Computed properties of Ge2SnS2Te (P3m1)

This crystal was modelled from Pb2SnS2Te (P3m1; itself made from PbS by substitution) by replacing Pb by Ge.

How was it computed?
The geometry is from r2SCAN (VASP, 500 eV cutoff) under symmetry constraints. Single-point runs followed with the hybrid HSE06 (VASP). Values from PBEsol (GPAW) follow a separate relaxation.

Computing times, on virtual CPUs of a shared Intel Xeon server
Method | k-points | One run
r2SCAN (VASP) | 12×12×4 | not given
r2SCAN (GPAW) | 12×12×4 | 4.4 min on 6 CPUs
PBEsol (GPAW) | 12×12×4 | 2.5 min on 2 CPUs
SCAN (VASP) | 12×12×4 | not given
TASK (VASP) | 12×12×4 | not given
LC-ωPBE (VASP) | 7×7×2 | not given
HSE06 (VASP) | 12×12×4 | not given
One run is the wall time to compute the 6-atom cell from scratch, at fixed geometry with those k-points, plus any analysis of its bands, orbitals and charges, which differs between methods. HSE06 (VASP) takes its exact exchange from every second k-point along each axis.

Spin-orbit coupling is left out of the properties listed below, though the crystal holds Te. The formation energy's elemental references include the S8 molecule.

Where are the atoms?
The crystal is trigonal (P3m1). Its primitive cell in POSCAR format:
Ge2SnS2Te
1.0
4.0022 0 0
-2.0011 3.466 0
0 0 10.7917
S Sn Te Ge
2 1 1 2
Direct
0.3333 0.6667 0.8665
0.6667 0.3333 0.1638
0.3333 0.6667 0.2913
0 0 0.5316
0 0 0.9726
0.6667 0.3333 0.6743

What does the calculation predict?
Method | Band gap (eV) | Formation energy (eV/atom) | Volume per atom (Å³) | Harmonic-mean electron mass (m_e)
r2SCAN | 0.41 | −0.170 | 24.95 | 0.243
HSE06 | 0.57 | n/a | n/a | n/a
PBEsol | n/a | −0.258 | 22.85 | n/a

In r2SCAN the gap is indirect. LC-ωPBE typically makes a semiconductor's gap 4.5 eV too wide. The hybrid LC-ωPBE in the program VASP disagrees on the band gap, giving 3.61 eV.

What is known of its stability?
At 0 K, the machine-learned potential PET-MAD-S 1.6 finds no imaginary vibration in a supercell of 24 atoms.